Relaxed structures: Ta2NbCN2

In Ta2NbCN2, one Ta atom in 12 (site 2 of 4) was replaced by Hf or W. All runs used one cell of 36 atoms, in which the atoms and the lattice relaxed.

Ta2NbCN2 (Cm), relaxed in r2SCAN+SOC:
{"group": "Cm", "cell": {"a": 7.709, "b": 2.98, "c": 11.786, "beta": 102.81}, "sites": [["C", "2a", 0.0545, 0.5, 0.4456], ["C", "2a", 0.2206, 0, 0.7799], ["N", "2a", 0.0557, 0.5, 0.9452], ["N", "2a", 0.2237, 0, 0.276], ["N", "2a", 0.3883, 0.5, 0.1105], ["N", "2a", 0.3901, 0.5, 0.6097], ["Nb", "2a", 0.0015, 0.5, 0.2496], ["Nb", "2a", 0.1669, 0, 0.0836], ["Ta", "2a", 0.166, 0, 0.5827], ["Ta", "2a", 0.3306, 0.5, 0.917], ["Ta", "2a", 0.3353, 0.5, 0.4163], ["Ta", "2a", 0.4999, 0, 0.7507]]}

Ta2NbCN2 (Cm), relaxed in HSE06:
{"group": "Cm", "cell": {"a": 7.68, "b": 2.971, "c": 11.742, "beta": 102.8}, "sites": [["C", "2a", 0.0548, 0.5, 0.4454], ["C", "2a", 0.2203, 0, 0.7799], ["N", "2a", 0.0557, 0.5, 0.9458], ["N", "2a", 0.2235, 0, 0.2756], ["N", "2a", 0.3884, 0.5, 0.111], ["N", "2a", 0.3903, 0.5, 0.6095], ["Nb", "2a", 0.0015, 0.5, 0.2492], ["Nb", "2a", 0.1668, 0, 0.0839], ["Ta", "2a", 0.1663, 0, 0.5824], ["Ta", "2a", 0.3305, 0.5, 0.9177], ["Ta", "2a", 0.3357, 0.5, 0.4154], ["Ta", "2a", 0.4995, 0, 0.751]]}

Hf substituting for Ta (site 2 of 4) in Ta2NbCN2 (Cm), 1 in 12, relaxed in r2SCAN:
36
Lattice="3.8618 -4.4823 -0.041 3.8618 4.4823 -0.041 -2.5227 0 11.5527" pbc="T T T"
Nb 4.932 -1.489 0.92
Nb 4.932 1.489 0.92
Nb 1.071 0 0.96
N 6.576 0 1.211
N 2.714 -1.496 1.255
N 2.714 1.496 1.255
Nb 3.242 -2.988 2.843
Nb 3.24 0 2.846
Nb 3.242 2.988 2.843
N 4.89 -1.492 3.128
N 4.89 1.492 3.128
N 1.029 0 3.171
Ta 5.4 0 4.736
Ta 1.543 -1.499 4.777
Ta 1.543 1.499 4.777
C 3.161 -2.992 5.092
C 3.162 0 5.11
C 3.161 2.992 5.092
Ta 3.69 -1.517 6.653
Ta -0.189 0 6.706
Ta 3.69 1.517 6.653
N 1.476 -1.513 6.979
N 5.334 0 6.96
N 1.476 1.513 6.979
Ta 1.976 -3.018 8.626
Hf 1.973 0 8.614
Ta 1.976 3.018 8.626
C 3.635 -1.531 8.958
C -0.284 0 9.01
C 3.635 1.531 8.958
Ta 4.107 0 10.536
Ta 0.219 -1.496 10.593
Ta 0.219 1.496 10.593
N 1.899 -2.985 10.877
N 1.905 0 10.904
N 1.899 2.985 10.877

Hf substituting for Ta (site 2 of 4) in Ta2NbCN2 (Cm), 1 in 12, relaxed in PBEsol:
36
Lattice="3.8418 -4.455 -0.0388 3.8418 4.455 -0.0388 -2.504 0 11.4866" pbc="T T T"
Nb 4.908 -1.481 0.918
Nb 4.908 1.481 0.918
Nb 1.067 0 0.955
N 6.543 0 1.212
N 2.7 -1.487 1.254
N 2.7 1.487 1.254
Nb 3.224 -2.97 2.827
Nb 3.223 0 2.83
Nb 3.224 2.97 2.827
N 4.863 -1.483 3.112
N 4.863 1.483 3.112
N 1.022 0 3.152
Ta 1.531 -1.489 4.749
Ta 5.37 0 4.711
Ta 1.531 1.489 4.749
C 3.148 -2.973 5.059
C 3.148 0 5.072
C 3.148 2.973 5.059
Ta 3.672 -1.502 6.623
Ta 3.672 1.502 6.623
Ta -0.184 0 6.671
N 1.469 -1.506 6.94
N 5.311 0 6.923
N 1.469 1.506 6.94
Ta 1.97 -2.99 8.579
Hf 1.965 0 8.571
Ta 1.97 2.99 8.579
C 3.623 -1.518 8.909
C 3.623 1.518 8.909
C -0.282 0 8.959
Ta 0.234 -1.486 10.531
Ta 4.094 0 10.481
Ta 0.234 1.486 10.531
N 1.898 -2.968 10.82
N 1.904 0 10.849
N 1.898 2.968 10.82

Hf substituting for Ta (site 2 of 4) in Ta2NbCN2 (Cm), 1 in 12, relaxed in r2SCAN+SOC:
36
Lattice="3.8601 -4.4814 -0.0412 3.8601 4.4814 -0.0412 -2.5224 0 11.548" pbc="T T T"
Nb 4.931 -1.489 0.918
Nb 4.931 1.489 0.918
Nb 1.071 0 0.959
N 6.574 0 1.209
N 2.713 -1.496 1.254
N 2.713 1.496 1.254
Nb 3.241 -2.988 2.842
Nb 3.24 0 2.845
Nb 3.241 2.988 2.842
N 4.888 -1.492 3.127
N 4.888 1.492 3.127
N 1.029 0 3.17
Ta 5.398 0 4.734
Ta 1.542 -1.498 4.776
Ta 1.542 1.498 4.776
C 3.16 -2.991 5.09
C 3.161 0 5.108
C 3.16 2.991 5.09
Ta 3.687 -1.516 6.651
Ta -0.19 0 6.703
Ta 3.687 1.516 6.651
N 1.474 -1.513 6.977
N 5.332 0 6.957
N 1.474 1.513 6.977
Ta 1.974 -3.016 8.622
Hf 1.97 0 8.611
Ta 1.974 3.016 8.622
C 3.631 -1.53 8.954
C -0.286 0 9.007
C 3.631 1.53 8.954
Ta 4.104 0 10.53
Ta 0.219 -1.496 10.586
Ta 0.219 1.496 10.586
N 1.897 -2.984 10.872
N 1.903 0 10.899
N 1.897 2.984 10.872

Hf substituting for Ta (site 2 of 4) in Ta2NbCN2 (Cm), 1 in 12, relaxed in HSE06:
36
Lattice="3.8453 -4.4667 -0.0418 3.8453 4.4667 -0.0418 -2.515 0 11.516" pbc="T T T"
Nb 4.907 -1.484 0.921
Nb 4.907 1.484 0.921
Nb 1.062 0 0.963
N 6.546 0 1.21
N 2.7 -1.491 1.256
N 2.7 1.491 1.256
Nb 3.228 -2.978 2.829
Nb 3.227 0 2.833
Nb 3.228 2.978 2.829
N 4.868 -1.486 3.111
N 4.868 1.486 3.111
N 1.024 0 3.156
Ta 5.378 0 4.711
Ta 1.541 -1.495 4.752
Ta 1.541 1.495 4.752
C 3.15 -2.983 5.07
C 3.149 0 5.095
C 3.15 2.983 5.07
Ta 3.676 -1.521 6.623
Ta 3.676 1.521 6.623
Ta -0.187 0 6.683
N 5.308 0 6.933
N 1.473 -1.509 6.953
N 1.473 1.509 6.953
Ta 1.965 -3.02 8.595
Hf 1.966 0 8.581
Ta 1.965 3.02 8.595
C 3.621 -1.534 8.928
C 3.621 1.534 8.928
C -0.279 0 8.984
Ta 4.082 0 10.511
Ta 0.205 -1.49 10.576
Ta 0.205 1.49 10.576
N 1.883 -2.975 10.847
N 1.883 2.975 10.847
N 1.888 0 10.876

W substituting for Ta (site 2 of 4) in Ta2NbCN2 (Cm), 1 in 12, relaxed in r2SCAN:
36
Lattice="3.8495 -4.4621 -0.0311 3.8495 4.4621 -0.0311 -2.4858 0 11.5025" pbc="T T T"
Nb 4.933 -1.49 0.915
Nb 1.081 0 0.948
Nb 4.933 1.49 0.915
N 2.72 -1.485 1.24
N 6.568 0 1.209
N 2.72 1.485 1.24
Nb 3.241 -2.974 2.84
Nb 3.242 0 2.838
Nb 3.241 2.974 2.84
N 4.887 -1.487 3.131
N 4.887 1.487 3.131
N 1.036 0 3.161
Ta 5.397 0 4.739
Ta 1.543 -1.482 4.767
Ta 1.543 1.482 4.767
C 3.156 -2.972 5.098
C 3.159 0 5.09
C 3.156 2.972 5.098
Ta 3.664 -1.479 6.677
Ta -0.167 0 6.696
Ta 3.664 1.479 6.677
N 1.487 -1.481 7.01
N 5.334 0 6.966
N 1.487 1.481 7.01
Ta 1.983 -2.964 8.6
W 1.984 0 8.608
Ta 1.983 2.964 8.6
C 3.591 -1.472 8.921
C 3.591 1.472 8.921
C -0.219 0 8.953
Ta 0.275 -1.483 10.518
Ta 4.117 0 10.491
Ta 0.275 1.483 10.518
N 1.935 -2.977 10.831
N 1.928 0 10.818
N 1.935 2.977 10.831

W substituting for Ta (site 2 of 4) in Ta2NbCN2 (Cm), 1 in 12, relaxed in PBEsol:
36
Lattice="3.8298 -4.4361 -0.0297 3.8298 4.4361 -0.0297 -2.4692 0 11.4418" pbc="T T T"
Nb 4.906 -1.481 0.913
Nb 1.075 0 0.945
Nb 4.906 1.481 0.913
N 2.705 -1.477 1.239
N 6.533 0 1.21
N 2.705 1.477 1.239
Nb 3.222 -2.957 2.824
Nb 3.224 0 2.823
Nb 3.222 2.957 2.824
N 4.859 -1.479 3.114
N 1.028 0 3.143
N 4.859 1.479 3.114
Ta 1.533 -1.474 4.74
Ta 5.366 0 4.714
Ta 1.533 1.474 4.74
C 3.143 -2.955 5.065
C 3.145 0 5.059
C 3.143 2.955 5.065
Ta 3.652 -1.471 6.642
Ta 3.652 1.471 6.642
Ta -0.163 0 6.661
N 5.309 0 6.932
N 1.482 -1.47 6.975
N 1.482 1.47 6.975
Ta 1.977 -2.949 8.556
W 1.977 0 8.563
Ta 1.977 2.949 8.556
C 3.578 -1.462 8.877
C -0.21 0 8.906
C 3.578 1.462 8.877
Ta 4.105 0 10.443
Ta 0.28 -1.476 10.468
Ta 0.28 1.476 10.468
N 1.931 -2.959 10.779
N 1.925 0 10.763
N 1.931 2.959 10.779

W substituting for Ta (site 2 of 4) in Ta2NbCN2 (Cm), 1 in 12, relaxed in r2SCAN+SOC:
36
Lattice="3.8483 -4.46 -0.0322 3.8483 4.46 -0.0322 -2.4882 0 11.5013" pbc="T T T"
Nb 4.931 -1.489 0.913
Nb 1.081 0 0.947
Nb 4.931 1.489 0.913
N 2.719 -1.485 1.238
N 6.566 0 1.207
N 2.719 1.485 1.238
Nb 3.24 -2.973 2.839
Nb 3.241 0 2.837
Nb 3.24 2.973 2.839
N 4.885 -1.487 3.129
N 4.885 1.487 3.129
N 1.035 0 3.16
Ta 5.394 0 4.738
Ta 1.542 -1.481 4.767
Ta 1.542 1.481 4.767
C 3.155 -2.971 5.096
C 3.156 0 5.089
C 3.155 2.971 5.096
Ta 3.661 -1.478 6.675
Ta -0.169 0 6.696
Ta 3.661 1.478 6.675
N 1.484 -1.48 7.008
N 5.33 0 6.964
N 1.484 1.48 7.008
Ta 1.98 -2.963 8.598
W 1.98 0 8.606
Ta 1.98 2.963 8.598
C 3.588 -1.471 8.918
C 3.588 1.471 8.918
C -0.223 0 8.951
Ta 0.272 -1.482 10.516
Ta 4.112 0 10.488
Ta 0.272 1.482 10.516
N 1.931 -2.976 10.828
N 1.925 0 10.816
N 1.931 2.976 10.828

W substituting for Ta (site 2 of 4) in Ta2NbCN2 (Cm), 1 in 12, relaxed in HSE06:
36
Lattice="3.8336 -4.4466 -0.0308 3.8336 4.4466 -0.0308 -2.4748 0 11.4544" pbc="T T T"
Nb 4.913 -1.485 0.913
Nb 1.076 0 0.946
Nb 4.913 1.485 0.913
N 2.711 -1.48 1.239
N 6.542 0 1.21
N 2.711 1.48 1.239
Nb 3.231 -2.963 2.822
Nb 3.232 0 2.821
Nb 3.231 2.963 2.822
N 4.87 -1.482 3.113
N 1.034 0 3.143
N 4.87 1.482 3.113
Ta 1.541 -1.472 4.739
Ta 5.381 0 4.711
Ta 1.541 1.472 4.739
C 3.144 -2.96 5.075
C 3.15 0 5.066
C 3.144 2.96 5.075
Ta 3.646 -1.47 6.654
Ta -0.164 0 6.663
Ta 3.646 1.47 6.654
N 5.311 0 6.936
N 1.478 -1.474 6.981
N 1.478 1.474 6.981
Ta 1.972 -2.952 8.567
W 1.97 0 8.574
Ta 1.972 2.952 8.567
C 3.573 -1.465 8.885
C -0.224 0 8.916
C 3.573 1.465 8.885
Ta 0.275 -1.478 10.479
Ta 4.098 0 10.456
Ta 0.275 1.478 10.479
N 1.928 -2.967 10.792
N 1.921 0 10.778
N 1.928 2.967 10.792
